SrAl2ZrO6 (Imm2)

This crystal was built from SrAl2TiO6 (Imm2; itself made from LaAlO3 by substitution) by replacing Ti by Zr.

GPAW relaxed the cell in PBE, with GPAW's PBE PAW data sets, plane waves to 800 eV, Gaussian smearing of 0.02 eV. That geometry also served for the hybrid HSEsol (VASP) and r2SCAN (VASP). A copy was also relaxed with the machine-learned potential MACE-MPA-0.

Computing times, on virtual CPUs of a shared server
Method | k-points | One run
PBE (GPAW) | 6×6×6 | 4.6 min on 6 CPUs
r2SCAN (VASP) | 6×6×6 | not given
HSEsol (VASP) | 3×3×3 | not given
MACE-MPA-0 | n/a | 1 s on 1 CPU
One run is the wall time to compute the 10-atom cell from scratch, at fixed geometry with those k-points, plus any analysis of its bands, orbitals and charges, which differs between methods.

A machine-learned potential finds that this structure, once disturbed, distorts and gains at least 14 meV per atom.

The crystal is orthorhombic (Imm2). Its primitive cell in extended XYZ format, in Å:
10
Lattice="2.6889 -2.6358 -3.7619 -2.6889 -2.6358 3.7619 -2.6889 2.6358 -3.7619" pbc="T T T"
O -1.475 -1.454 -2.302
O 1.475 -1.454 -2.302
O -1.475 -1.454 -5.222
O 1.475 -1.454 -5.222
O -2.689 -0.344 0
O 0 -1.899 0
Al -2.689 -0.003 -1.826
Al 0 -2.639 -1.936
Zr 0 -5.081 0
Sr 0 -0.031 -3.762

Sr has 5 O at 2.32 to 2.52 Å; Zr has 5 O at 2.09 to 2.14 Å; Al has 6 O at 1.86 to 2.07 Å.

At 0 K, MACE-MPA-0 finds it unstable, with imaginary vibration at the zone centre (down to 188i cm⁻¹).

Method | Band gap (eV) | Formation energy (eV/atom) | Volume per atom (Å³)
PBE | 3.53 | −2.998 | 10.66
HSEsol | 5.05 | n/a | n/a
MACE-MPA-0 | n/a | −3.174 | 10.65
r2SCAN | 4.01 | n/a | n/a

In PBE the gap is direct; the valence edge is mainly O p; the conduction edge is mainly Zr d.